Relaxed structures: Ru4Ir

A uniaxial stress strained Ru4Ir along [010]. Positive strain is tensile. Indices refer to the conventional cell of the ordered crystal (Cm). On the hexagonal axes of the simpler crystal in which Ru and Ir aren't told apart, [010] is of the type <11-20>. The atoms and the rest of the lattice relaxed, so that the only stress is the imposed one.

Ru4Ir (Cm), relaxed in PBEsol (VASP):
{"group": "Cm", "cell": {"a": 9.729, "b": 2.7, "c": 10.279, "beta": 94.15}, "sites": [["Ir", "2a", 0.2668, 0.5, 0.2185], ["Ir", "2a", 0.3666, 0, 0.0148], ["Ru", "2a", 0.0338, 0, 0.1844], ["Ru", "2a", 0.0666, 0.5, 0.6167], ["Ru", "2a", 0.1318, 0.5, 0.9814], ["Ru", "2a", 0.1673, 0, 0.4178], ["Ru", "2a", 0.2318, 0, 0.7812], ["Ru", "2a", 0.3337, 0.5, 0.5838], ["Ru", "2a", 0.4356, 0, 0.3857], ["Ru", "2a", 0.466, 0.5, 0.8156]]}

Ru4Ir (Cm), -3% uniaxial strain along [010], relaxed in PBEsol (VASP):
{"group": "Cm", "cell": {"a": 9.794, "b": 2.619, "c": 10.359, "beta": 94.26}, "sites": [["Ir", "2a", 0.2672, 0.5, 0.2179], ["Ir", "2a", 0.3669, 0, 0.0142], ["Ru", "2a", 0.0336, 0, 0.1851], ["Ru", "2a", 0.0668, 0.5, 0.6161], ["Ru", "2a", 0.1313, 0.5, 0.9819], ["Ru", "2a", 0.1678, 0, 0.4174], ["Ru", "2a", 0.2314, 0, 0.7818], ["Ru", "2a", 0.3334, 0.5, 0.5844], ["Ru", "2a", 0.4355, 0, 0.3863], ["Ru", "2a", 0.4661, 0.5, 0.815]]}

Ru4Ir (Cm), -1.5% uniaxial strain along [010], relaxed in PBEsol (VASP):
{"group": "Cm", "cell": {"a": 9.761, "b": 2.659, "c": 10.318, "beta": 94.2}, "sites": [["Ir", "2a", 0.267, 0.5, 0.2182], ["Ir", "2a", 0.3668, 0, 0.0145], ["Ru", "2a", 0.0337, 0, 0.1847], ["Ru", "2a", 0.0667, 0.5, 0.6164], ["Ru", "2a", 0.1315, 0.5, 0.9817], ["Ru", "2a", 0.1676, 0, 0.4176], ["Ru", "2a", 0.2316, 0, 0.7815], ["Ru", "2a", 0.3336, 0.5, 0.5841], ["Ru", "2a", 0.4356, 0, 0.386], ["Ru", "2a", 0.4661, 0.5, 0.8153]]}

Ru4Ir (Cm), +1.5% uniaxial strain along [010], relaxed in PBEsol (VASP):
{"group": "Cm", "cell": {"a": 9.698, "b": 2.74, "c": 10.24, "beta": 94.11}, "sites": [["Ir", "2a", 0.2665, 0.5, 0.2187], ["Ir", "2a", 0.3665, 0, 0.0151], ["Ru", "2a", 0.0339, 0, 0.1842], ["Ru", "2a", 0.0665, 0.5, 0.617], ["Ru", "2a", 0.132, 0.5, 0.9812], ["Ru", "2a", 0.1671, 0, 0.418], ["Ru", "2a", 0.232, 0, 0.781], ["Ru", "2a", 0.3338, 0.5, 0.5835], ["Ru", "2a", 0.4356, 0, 0.3855], ["Ru", "2a", 0.466, 0.5, 0.816]]}

Ru4Ir (Cm), +3% uniaxial strain along [010], relaxed in PBEsol (VASP):
{"group": "Cm", "cell": {"a": 9.667, "b": 2.781, "c": 10.201, "beta": 94.07}, "sites": [["Ir", "2a", 0.2663, 0.5, 0.2189], ["Ir", "2a", 0.3665, 0, 0.0154], ["Ru", "2a", 0.034, 0, 0.1839], ["Ru", "2a", 0.0664, 0.5, 0.6173], ["Ru", "2a", 0.1323, 0.5, 0.9809], ["Ru", "2a", 0.1669, 0, 0.4182], ["Ru", "2a", 0.2322, 0, 0.7807], ["Ru", "2a", 0.3339, 0.5, 0.5832], ["Ru", "2a", 0.4356, 0, 0.3852], ["Ru", "2a", 0.466, 0.5, 0.8163]]}

Ru4Ir (Cm), +3% uniaxial strain along [010], other dimensions held, relaxed in PBEsol (VASP):
{"group": "Cm", "cell": {"a": 9.729, "b": 2.781, "c": 10.279, "beta": 94.15}, "sites": [["Ir", "2a", 0.2664, 0.5, 0.2188], ["Ir", "2a", 0.3665, 0, 0.0153], ["Ru", "2a", 0.0339, 0, 0.184], ["Ru", "2a", 0.0664, 0.5, 0.6171], ["Ru", "2a", 0.1322, 0.5, 0.9811], ["Ru", "2a", 0.167, 0, 0.418], ["Ru", "2a", 0.2321, 0, 0.7808], ["Ru", "2a", 0.3338, 0.5, 0.5834], ["Ru", "2a", 0.4356, 0, 0.3853], ["Ru", "2a", 0.466, 0.5, 0.8162]]}
